Relaxed structures: Ta2ZnS4

Sheets with different numbers of (0001) layers were taken from layered Ta2ZnS4, stacked as in the bulk. Indices refer to the conventional cell of the ordered crystal (P-3m1). Each sheet stands free in vacuum, and its atoms and in-plane lattice relaxed.

Ta2ZnS4 (P-3m1), relaxed in r2SCAN+rVV10 (VASP):
{"group": "P-3m1", "cell": {"a": 3.38, "c": 12.256}, "sites": [["S", "2d", "1/3", "2/3", 0.6251], ["S", "2d", "1/3", "2/3", 0.879], ["Ta", "2c", 0, 0, 0.2449], ["Zn", "1b", 0, 0, 0.5]]}

A sheet of Ta2ZnS4 (P-3m1), 1 layer, relaxed in r2SCAN+rVV10 (VASP):
7
Lattice="3.3814 0 0 -1.6907 2.9283 0 0 0 22.3197" pbc="T T F"
S 1.691 0.976 6.529
Ta 0 0 8.055
S 1.691 0.976 9.639
Zn 0 0 11.16
S 0 1.952 12.681
Ta 0 0 14.265
S 0 1.952 15.791
